Tetragonal RhNi2Sn from first principles

The starting structure is a calculated one from the Alexandria database (agm001217877).

How was it computed?
Structure relaxed by PBEsol in the program VASP. Also run on that structure: r2SCAN (GPAW) and TASK (VASP). Relaxed separately: the machine-learned potential PET-OMat-S.

Computing times, on virtual CPUs of a shared AMD EPYC server
Method | k-points | One run
PBEsol (VASP) | 10×10×10 | not given
r2SCAN (GPAW) | 10×10×10 | 15 min on 8 CPUs
TASK (VASP) | 10×10×10 | not given
RPA@r2SCAN (VASP) | n/a | not given
PET-OMat-S | n/a | under 1 s on 1 CPU
One run is the wall time to compute the 4-atom cell from scratch, at fixed geometry with those k-points, plus any analysis of its bands, orbitals and charges, which differs between methods. The RPA's time for a cell covers about twenty starts of its program, on the primitive cell and several k-meshes, which count as one run.

The Fermi velocity is from interpolated bands, which at times puts it 10 to 20% too low. TASK is a meta-GGA for band gaps, whose exchange depends strongly on the kinetic energy density, with LDA correlation. The density of states is a broadened average over interpolated bands, and can be 20% or more from the value at the Fermi level itself. The spins were started parallel, and another order may lie lower.

Where are the atoms?
{"space_group": "P4/mmm (No. 123)", "abc_angstrom": [3.763, 3.763, 3.773], "angles": [90, 90, 90], "sites": [["Ni", "2e", 0, 0.5, 0.5], ["Rh", "1a", 0, 0, 0], ["Sn", "1c", 0.5, 0.5, 0]]}

What does the calculation predict?
Formation energy (eV/atom): PBEsol gives −0.235, PET-OMat-S gives −0.211
Spin moment per atom (μB): PBEsol gives 0.11, r2SCAN gives 0.26, TASK gives 0.26
Volume per atom (Å³): PBEsol gives 13.36, PET-OMat-S gives 13.88
Bulk modulus (GPa): PET-OMat-S gives 173
Density of states at E_F (states/eV per atom): PBEsol gives 1.09, r2SCAN gives 0.60, TASK gives 0.67
Mean Fermi velocity (10⁵ m/s): PBEsol gives 2.1, r2SCAN gives 3.1, TASK gives 3.0

It has no band gap in PBEsol, and the states at the Fermi level are mainly Ni d and Rh d. The hybrid HSE06 in the program VASP has no result, as it failed a test of convergence.

What is known of its stability?
At 0 K, PET-OMat-S finds no imaginary vibration in a supercell of 32 atoms. The RPA's numerical error is about 5 meV per atom in a crystal with a clear gap and 15 in one without, or at times three times that, so it doesn't resolve smaller differences. Its formation energies count from magnetic elements whose own energies can be 0.1 to 0.2 eV per atom off. In RPA@r2SCAN (VASP), at the PBEsol geometry and so with some strain energy, this crystal's formation energy from the elements is −0.269 eV/atom.